CsTl3Sn2Cl12 (P-4m2)

CsTl3Sn2Cl12 was modelled from Tl2SnCl6 (Fm-3m) by replacing 25% of the Tl by Cs in an ordered pattern.

The geometry is from r2SCAN (our DFT code, 500 eV cutoff) under symmetry constraints. Single-point runs followed with the hybrid HSEsol (our DFT code). Values from PBEsol (our DFT code) follow a separate relaxation.

Computing times, on virtual CPUs of a shared Intel Xeon (Granite Rapids) server
Method | k-points | One run
r2SCAN (our DFT code) | 3×3×2 | 2.7 min on 1 CPU
r2SCAN (GPAW) | 3×3×2 | not given
PBEsol (our DFT code) | 3×3×2 | 1.8 min on 1 CPU
r2SCAN+rVV10 (our DFT code) | 3×3×2 | 50 s on 2 CPUs
HSEsol (our DFT code) | 2×2×1 | 4.1 min on 1 CPU
One run is the wall time to compute the 18-atom cell from scratch, at fixed geometry with those k-points, plus any analysis of its bands, orbitals and charges, which differs between methods.

Spin-orbit coupling is left out of the properties listed below, though the crystal holds Tl.

The crystal is tetragonal (P-4m2). Its primitive cell in fractional coordinates:
a, b, c = 7.171, 7.171, 10.12 Å; α, β, γ = 90°, 90°, 90°
Cl 0 0 0.7629
Cl 0.5 0.5 0.2536
Cl 0.7396 0.2569 0.4944
Cl 0.2431 0.7604 0.0056
Cl 0.2604 0.7431 0.4944
Cl 0.7569 0.2396 0.0056
Cl 0 0 0.2464
Cl 0.5 0.5 0.7371
Cl 0.2604 0.2569 0.4944
Cl 0.7569 0.7604 0.0056
Cl 0.7396 0.7431 0.4944
Cl 0.2431 0.2396 0.0056
Sn 0 0 0.0055
Sn 0.5 0.5 0.4945
Cs 0 0.5 0.75
Tl 0.5 0 0.25
Tl 0 0.5 0.25
Tl 0.5 0 0.75

Property | Method and value
Band gap (eV) | r2SCAN gives 3.00, HSEsol gives 3.69, PBEsol gives 2.35
Formation energy (eV/atom) | r2SCAN gives −1.385, PBEsol gives −1.198
Volume per atom (Å³) | r2SCAN gives 28.92, PBEsol gives 27.72
Harmonic-mean electron mass (m_e) | r2SCAN gives 0.516, PBEsol gives 0.454

In r2SCAN the gap is nearly direct in this ordered cell; the valence edge is mainly Cl p; the conduction edge is mainly Cl p and Sn s. The machine-learned potential PET-OMat-S disagrees on the volume per atom, giving 31.16 Å³.

At 0 K, PBEsol finds a vibration that is very soft or unstable. Its r2SCAN energy of mixing from Tl2SnCl6 and Cs2SnCl6 in the Fm-3m structure is +3 meV/atom.